Relaxed structures: SrZnInGa2

In SrZnInGa2, every Ga atom was replaced by Al, Si or Ge. Each began in the structure of SrZnInGa2, and the atoms and the lattice relaxed within its symmetry.

SrZnInGa2 (Imm2), relaxed in PBEsol (our DFT code):
{"group": "Imm2", "cell": {"a": 4.387, "b": 4.39, "c": 11.257}, "sites": [["Ga", "2a", 0, 0, 0.3935], ["Ga", "2b", 0, 0.5, 0.7479], ["In", "2b", 0, 0.5, 0.2484], ["Sr", "2a", 0, 0, 0.0001], ["Zn", "2a", 0, 0, 0.6116]]}

SrZnInGa2 (Imm2), relaxed in N12 (VASP):
{"group": "Imm2", "cell": {"a": 4.373, "b": 4.379, "c": 11.308}, "sites": [["Ga", "2a", 0, 0, 0.3939], ["Ga", "2b", 0, 0.5, 0.7489], ["In", "2b", 0, 0.5, 0.2486], ["Sr", "2a", 0, 0, 0.9996], ["Zn", "2a", 0, 0, 0.6105]]}

SrZnInGa2 (Imm2), relaxed in rSCAN (GPAW):
{"group": "Imm2", "cell": {"a": 4.415, "b": 4.419, "c": 11.352}, "sites": [["Ga", "2a", 0, 0, 0.3931], ["Ga", "2b", 0, 0.5, 0.7477], ["In", "2b", 0, 0.5, 0.2486], ["Sr", "2a", 0, 0, 0.0003], ["Zn", "2a", 0, 0, 0.6118]]}

SrZnInGa2 (Imm2), relaxed in HISS (our DFT code):
{"group": "Imm2", "cell": {"a": 4.397, "b": 4.413, "c": 11.481}, "sites": [["Ga", "2a", 0, 0, 0.3923], ["Ga", "2b", 0, 0.5, 0.7495], ["In", "2b", 0, 0.5, 0.2492], ["Sr", "2a", 0, 0, 0.0008], ["Zn", "2a", 0, 0, 0.6097]]}

SrZnInGa2 (Imm2), relaxed in HSE06 (our DFT code):
{"group": "Imm2", "cell": {"a": 4.429, "b": 4.44, "c": 11.518}, "sites": [["Ga", "2a", 0, 0, 0.3925], ["Ga", "2b", 0, 0.5, 0.7493], ["In", "2b", 0, 0.5, 0.2491], ["Sr", "2a", 0, 0, 0.0005], ["Zn", "2a", 0, 0, 0.6101]]}

SrZnInGa2 (Imm2), relaxed in optB88-vdW (CP2K):
{"group": "Imm2", "cell": {"a": 4.513, "b": 4.517, "c": 11.463}, "sites": [["Ga", "2a", 0, 0, 0.6066], ["Ga", "2b", 0, 0.5, 0.751], ["In", "2b", 0, 0.5, 0.2523], ["Sr", "2a", 0, 0, 0.9998], ["Zn", "2a", 0, 0, 0.3888]]}

SrZnInAl2 (Imm2), relaxed in PBEsol (our DFT code):
{"group": "Imm2", "cell": {"a": 4.366, "b": 4.372, "c": 11.527}, "sites": [["Al", "2a", 0, 0, 0.394], ["Al", "2b", 0, 0.5, 0.7472], ["In", "2b", 0, 0.5, 0.2478], ["Sr", "2a", 0, 0, 0.0021], ["Zn", "2a", 0, 0, 0.6103]]}

SrZnInAl2 (Imm2), relaxed in N12 (VASP):
{"group": "Imm2", "cell": {"a": 4.332, "b": 4.346, "c": 11.535}, "sites": [["Al", "2a", 0, 0, 0.3938], ["Al", "2b", 0, 0.5, 0.7495], ["In", "2b", 0, 0.5, 0.2484], ["Sr", "2a", 0, 0, 0.0008], ["Zn", "2a", 0, 0, 0.609]]}

SrZnInAl2 (Imm2), relaxed in rSCAN (GPAW):
{"group": "Imm2", "cell": {"a": 4.405, "b": 4.413, "c": 11.567}, "sites": [["Al", "2a", 0, 0, 0.3927], ["Al", "2b", 0, 0.5, 0.7479], ["In", "2b", 0, 0.5, 0.2479], ["Sr", "2a", 0, 0, 0.0026], ["Zn", "2a", 0, 0, 0.6104]]}

SrZnInAl2 (Imm2), relaxed in HISS (our DFT code):
{"group": "Imm2", "cell": {"a": 4.392, "b": 4.411, "c": 11.671}, "sites": [["Al", "2a", 0, 0, 0.3923], ["Al", "2b", 0, 0.5, 0.749], ["In", "2b", 0, 0.5, 0.2488], ["Sr", "2a", 0, 0, 0.0018], ["Zn", "2a", 0, 0, 0.6096]]}

SrZnInAl2 (Imm2), relaxed in HSE06 (our DFT code):
{"group": "Imm2", "cell": {"a": 4.408, "b": 4.428, "c": 11.697}, "sites": [["Al", "2a", 0, 0, 0.3923], ["Al", "2b", 0, 0.5, 0.7491], ["In", "2b", 0, 0.5, 0.2488], ["Sr", "2a", 0, 0, 0.0018], ["Zn", "2a", 0, 0, 0.6095]]}

SrZnInSi2 (Imm2), relaxed in PBEsol (our DFT code):
{"group": "Imm2", "cell": {"a": 4.501, "b": 4.561, "c": 10.235}, "sites": [["In", "2b", 0, 0.5, 0.2538], ["Si", "2a", 0, 0, 0.6157], ["Si", "2b", 0, 0.5, 0.7445], ["Sr", "2a", 0, 0, 0.0038], ["Zn", "2a", 0, 0, 0.3808]]}

SrZnInSi2 (Imm2), relaxed in N12 (VASP):
{"group": "Imm2", "cell": {"a": 4.455, "b": 4.494, "c": 10.176}, "sites": [["In", "2b", 0, 0.5, 0.2524], ["Si", "2a", 0, 0, 0.6171], ["Si", "2b", 0, 0.5, 0.7428], ["Sr", "2a", 0, 0, 0.0033], ["Zn", "2a", 0, 0, 0.3829]]}

SrZnInSi2 (Imm2), relaxed in rSCAN (GPAW):
{"group": "Imm2", "cell": {"a": 4.434, "b": 4.686, "c": 10.358}, "sites": [["In", "2b", 0, 0.5, 0.2566], ["Si", "2a", 0, 0, 0.6138], ["Si", "2b", 0, 0.5, 0.7423], ["Sr", "2a", 0, 0, 0.0068], ["Zn", "2a", 0, 0, 0.379]]}

SrZnInSi2 (Imm2), relaxed in HISS (our DFT code):
{"group": "Imm2", "cell": {"a": 4.406, "b": 4.679, "c": 10.429}, "sites": [["In", "2b", 0, 0.5, 0.2555], ["Si", "2a", 0, 0, 0.6142], ["Si", "2b", 0, 0.5, 0.7409], ["Sr", "2a", 0, 0, 0.0078], ["Zn", "2a", 0, 0, 0.3801]]}

SrZnInSi2 (Imm2), relaxed in HSE06 (our DFT code):
{"group": "Imm2", "cell": {"a": 4.432, "b": 4.69, "c": 10.468}, "sites": [["In", "2b", 0, 0.5, 0.2558], ["Si", "2a", 0, 0, 0.6144], ["Si", "2b", 0, 0.5, 0.7406], ["Sr", "2a", 0, 0, 0.0074], ["Zn", "2a", 0, 0, 0.3803]]}

SrZnInGe2 (Imm2), relaxed in PBEsol (our DFT code):
{"group": "Imm2", "cell": {"a": 4.336, "b": 4.891, "c": 10.586}, "sites": [["Ge", "2a", 0, 0, 0.6076], ["Ge", "2b", 0, 0.5, 0.7404], ["In", "2b", 0, 0.5, 0.2635], ["Sr", "2a", 0, 0, 0.0123], ["Zn", "2a", 0, 0, 0.3747]]}

SrZnInGe2 (Imm2), relaxed in N12 (VASP):
{"group": "Imm2", "cell": {"a": 4.301, "b": 4.871, "c": 10.66}, "sites": [["Ge", "2a", 0, 0, 0.6072], ["Ge", "2b", 0, 0.5, 0.7393], ["In", "2b", 0, 0.5, 0.2633], ["Sr", "2a", 0, 0, 0.0121], ["Zn", "2a", 0, 0, 0.3766]]}

SrZnInGe2 (Imm2), relaxed in rSCAN (GPAW):
{"group": "Imm2", "cell": {"a": 4.352, "b": 4.957, "c": 10.634}, "sites": [["Ge", "2a", 0, 0, 0.608], ["Ge", "2b", 0, 0.5, 0.7407], ["In", "2b", 0, 0.5, 0.263], ["Sr", "2a", 0, 0, 0.0125], ["Zn", "2a", 0, 0, 0.3743]]}

SrZnInGe2 (Imm2), relaxed in HISS (our DFT code):
{"group": "Imm2", "cell": {"a": 4.395, "b": 4.892, "c": 10.672}, "sites": [["Ge", "2a", 0, 0, 0.6094], ["Ge", "2b", 0, 0.5, 0.7416], ["In", "2b", 0, 0.5, 0.2606], ["Sr", "2a", 0, 0, 0.0112], ["Zn", "2a", 0, 0, 0.3758]]}

SrZnInGe2 (Imm2), relaxed in HSE06 (our DFT code):
{"group": "Imm2", "cell": {"a": 4.425, "b": 4.901, "c": 10.722}, "sites": [["Ge", "2a", 0, 0, 0.6093], ["Ge", "2b", 0, 0.5, 0.7414], ["In", "2b", 0, 0.5, 0.2611], ["Sr", "2a", 0, 0, 0.011], ["Zn", "2a", 0, 0, 0.3757]]}

SrZnInGe2 (Imm2), relaxed in optB88-vdW (CP2K):
{"group": "Imm2", "cell": {"a": 4.402, "b": 5.121, "c": 10.871}, "sites": [["Ge", "2a", 0, 0, 0.6074], ["Ge", "2b", 0, 0.5, 0.7385], ["In", "2b", 0, 0.5, 0.2661], ["Sr", "2a", 0, 0, 0.0118], ["Zn", "2a", 0, 0, 0.3746]]}

SrZnInAl2 (Imm2), held on the lattice of SrZnInGa2, relaxed in r2SCAN (our DFT code):
{"group": "Imm2", "cell": {"a": 4.407, "b": 4.414, "c": 11.396}, "sites": [["Al", "2a", 0, 0, 0.393], ["Al", "2b", 0, 0.5, 0.7476], ["In", "2b", 0, 0.5, 0.2479], ["Sr", "2a", 0, 0, 0.0021], ["Zn", "2a", 0, 0, 0.611]]}

SrZnInAl2 (Imm2), held on the lattice of SrZnInGa2, relaxed in PBEsol (our DFT code):
{"group": "Imm2", "cell": {"a": 4.387, "b": 4.39, "c": 11.257}, "sites": [["Al", "2a", 0, 0, 0.3937], ["Al", "2b", 0, 0.5, 0.7471], ["In", "2b", 0, 0.5, 0.2477], ["Sr", "2a", 0, 0, 0.0012], ["Zn", "2a", 0, 0, 0.6118]]}

SrZnInAl2 (Imm2), held on the lattice of SrZnInGa2, relaxed in N12 (VASP):
{"group": "Imm2", "cell": {"a": 4.373, "b": 4.379, "c": 11.309}, "sites": [["Al", "2a", 0, 0, 0.3933], ["Al", "2b", 0, 0.5, 0.7493], ["In", "2b", 0, 0.5, 0.2481], ["Sr", "2a", 0, 0, 0.0004], ["Zn", "2a", 0, 0, 0.6104]]}

SrZnInAl2 (Imm2), held on the lattice of SrZnInGa2, relaxed in rSCAN (GPAW):
{"group": "Imm2", "cell": {"a": 4.416, "b": 4.419, "c": 11.351}, "sites": [["Al", "2a", 0, 0, 0.3927], ["Al", "2b", 0, 0.5, 0.7477], ["In", "2b", 0, 0.5, 0.2478], ["Sr", "2a", 0, 0, 0.0019], ["Zn", "2a", 0, 0, 0.6114]]}

SrZnInAl2 (Imm2), held on the lattice of SrZnInGa2, relaxed in HISS (our DFT code):
{"group": "Imm2", "cell": {"a": 4.398, "b": 4.412, "c": 11.479}, "sites": [["Al", "2a", 0, 0, 0.3926], ["Al", "2b", 0, 0.5, 0.7488], ["In", "2b", 0, 0.5, 0.2486], ["Sr", "2a", 0, 0, 0.0014], ["Zn", "2a", 0, 0, 0.6102]]}

SrZnInAl2 (Imm2), held on the lattice of SrZnInGa2, relaxed in HSE06 (our DFT code):
{"group": "Imm2", "cell": {"a": 4.43, "b": 4.44, "c": 11.515}, "sites": [["Al", "2a", 0, 0, 0.3924], ["Al", "2b", 0, 0.5, 0.749], ["In", "2b", 0, 0.5, 0.2485], ["Sr", "2a", 0, 0, 0.0014], ["Zn", "2a", 0, 0, 0.6102]]}
